Relaxed structures: Ag2Cu3NiSn2

Biaxial strain was applied to Ag2Cu3NiSn2 in the (001) plane. Positive strain is tensile. Indices refer to the conventional cell of the ordered crystal (Amm2). On the hexagonal axes of the simpler crystal in which Ni and Ag aren't told apart, (001) is of the type {10-10}. The atoms and the rest of the lattice relaxed, so that the only stress is the imposed one.

Ag2Cu3NiSn2 (Amm2), -2% biaxial strain in the (001) plane, relaxed in PBEsol (VASP):
{"group": "Amm2", "cell": {"a": 4.282, "b": 5.4, "c": 10.324}, "sites": [["Ag", "4d", 0, 0.246, 0.9273], ["Cu", "2b", 0.5, 0, 0.8423], ["Cu", "4e", 0.5, 0.2364, 0.0792], ["Ni", "2a", 0, 0, 0.1628], ["Sn", "2a", 0, 0, 0.6722], ["Sn", "2b", 0.5, 0, 0.3097]]}

Ag2Cu3NiSn2 (Amm2), -1% biaxial strain in the (001) plane, relaxed in PBEsol (VASP):
{"group": "Amm2", "cell": {"a": 4.326, "b": 5.455, "c": 10.181}, "sites": [["Ag", "4d", 0, 0.2451, 0.9264], ["Cu", "2b", 0.5, 0, 0.8411], ["Cu", "4e", 0.5, 0.2352, 0.0792], ["Ni", "2a", 0, 0, 0.1643], ["Sn", "2a", 0, 0, 0.6713], ["Sn", "2b", 0.5, 0, 0.3121]]}

Ag2Cu3NiSn2 (Amm2), +1% biaxial strain in the (001) plane, relaxed in PBEsol (VASP):
{"group": "Amm2", "cell": {"a": 4.413, "b": 5.566, "c": 9.914}, "sites": [["Ag", "4d", 0, 0.2433, 0.9249], ["Cu", "2b", 0.5, 0, 0.8393], ["Cu", "4e", 0.5, 0.2329, 0.0791], ["Ni", "2a", 0, 0, 0.1664], ["Sn", "2a", 0, 0, 0.67], ["Sn", "2b", 0.5, 0, 0.3164]]}

Ag2Cu3NiSn2 (Amm2), +2% biaxial strain in the (001) plane, relaxed in PBEsol (VASP):
{"group": "Amm2", "cell": {"a": 4.457, "b": 5.621, "c": 9.788}, "sites": [["Ag", "4d", 0, 0.2424, 0.9244], ["Cu", "2b", 0.5, 0, 0.8382], ["Cu", "4e", 0.5, 0.2317, 0.079], ["Ni", "2a", 0, 0, 0.1674], ["Sn", "2a", 0, 0, 0.6693], ["Sn", "2b", 0.5, 0, 0.3184]]}

Ag2Cu3NiSn2 (Amm2), +2% biaxial strain in the (001) plane, other dimensions held, relaxed in PBEsol (VASP):
{"group": "Amm2", "cell": {"a": 4.457, "b": 5.621, "c": 10.045}, "sites": [["Ag", "4d", 0, 0.2432, 0.9252], ["Cu", "2b", 0.5, 0, 0.841], ["Cu", "4e", 0.5, 0.2303, 0.0786], ["Ni", "2a", 0, 0, 0.166], ["Sn", "2a", 0, 0, 0.67], ["Sn", "2b", 0.5, 0, 0.3154]]}
